Crystal record: Li6La2C2SeS (Cm)

This crystal was built from Li3LaCS (P3m1; itself made from Li3LaAs2 by substitution) by replacing 50% of the S by Se in an ordered pattern.

Method
Structure relaxed by PBE in the program VASP. Also run on that structure: the hybrid HSE06@PBE (GPAW). Relaxed separately: the machine-learned potential PET-MAD-S 1.6+D3(BJ).

Computing times, on virtual CPUs of a shared server
Method | k-points | One run
PBE (VASP) | 6×6×6 | not given
r2SCAN (VASP) | 6×6×6 | not given
HSE06@PBE (GPAW) | 3×3×3 | 3.3 min on 2 CPUs
PET-MAD-S 1.6+D3(BJ) | n/a | under 1 s on 1 CPU
One run is the wall time to compute the 12-atom cell from scratch, at fixed geometry with those k-points, plus any analysis of its bands, orbitals and charges, which differs between methods.

The HSE06@PBE k-mesh misses a band edge, which was reached by a step of 0.27 eV along the PBE bands. The formation energy's elemental references include diamond-cubic C and the S8 molecule. A review of the runs doubts the band gap from HSE06@PBE (GPAW), as the step to a band edge, which was taken from another method's bands, may not hold here.

Structure
The crystal is monoclinic (Cm). Its primitive cell in POSCAR format:
Li6La2C2SeS
1.0
-3.9884 0 0
0 6.9118 -0.0024
1.9942 -3.4536 -6.7236
Li C Se S La
6 2 1 1 2
Direct
0.7605 0.0984 0.521
0.2584 0.587 0.5169
0.6761 0.6747 0.3522
0.1766 0.1781 0.3533
0.2893 0.9602 0.5786
0.7951 0.4574 0.5901
0.127 0.7929 0.2539
0.628 0.2954 0.2561
0.8642 0.8646 0.7284
0.3593 0.3586 0.7185
0.032 0.3673 0.0639
0.5335 0.8652 0.067

Stability
At 0 K, PET-MAD-S 1.6+D3(BJ) finds no imaginary vibration in a supercell of 48 atoms.

Properties
Method | Band gap (eV) | Formation energy (eV/atom) | Volume per atom (Å³) | Bulk modulus (GPa)
PBE | 1.67 | −0.610 | 15.45 | n/a
HSE06@PBE | 2.58 | n/a | n/a | n/a
PET-MAD-S 1.6+D3(BJ) | n/a | −0.776 | 14.92 | 65

In PBE the conduction edge is mainly La d and La f.